Relaxed structures: KNaGeAs2

Biaxial strain was applied to KNaGeAs2 in the (001) plane. Positive strain is tensile. Indices refer to the conventional cell of the ordered crystal (Ima2). The atoms and the rest of the lattice relaxed, so that the only stress is the imposed one.

KNaGeAs2 (Ima2), -0.5% biaxial strain in the (001) plane, relaxed in PBE (VASP):
{"group": "Ima2", "cell": {"a": 6.617, "b": 6.766, "c": 12.99}, "sites": [["As", "4b", 0.25, 0.1771, 0.1405], ["As", "4b", 0.25, 0.6811, 0.8568], ["Ge", "4a", 0, 0, 0.249], ["K", "4b", 0.25, 0.1647, 0.8925], ["Na", "4b", 0.25, 0.6578, 0.1111]]}

KNaGeAs2 (Ima2), -1% biaxial strain in the (001) plane, relaxed in PBE (VASP):
{"group": "Ima2", "cell": {"a": 6.584, "b": 6.732, "c": 13.043}, "sites": [["As", "4b", 0.25, 0.1774, 0.1402], ["As", "4b", 0.25, 0.6812, 0.8569], ["Ge", "4a", 0, 0, 0.2489], ["K", "4b", 0.25, 0.1654, 0.8929], ["Na", "4b", 0.25, 0.6582, 0.1111]]}

KNaGeAs2 (Ima2), -1.5% biaxial strain in the (001) plane, relaxed in PBE (VASP):
{"group": "Ima2", "cell": {"a": 6.55, "b": 6.698, "c": 13.098}, "sites": [["As", "4b", 0.25, 0.1777, 0.1398], ["As", "4b", 0.25, 0.6813, 0.857], ["Ge", "4a", 0, 0, 0.2488], ["K", "4b", 0.25, 0.1661, 0.8933], ["Na", "4b", 0.25, 0.6586, 0.1111]]}

KNaGeAs2 (Ima2), -1.5% biaxial strain in the (001) plane, other dimensions held, relaxed in PBE (VASP):
{"group": "Ima2", "cell": {"a": 6.55, "b": 6.698, "c": 12.94}, "sites": [["As", "4b", 0.25, 0.1792, 0.1397], ["As", "4b", 0.25, 0.6816, 0.8581], ["Ge", "4a", 0, 0, 0.2491], ["K", "4b", 0.25, 0.1645, 0.8926], ["Na", "4b", 0.25, 0.6577, 0.1105]]}
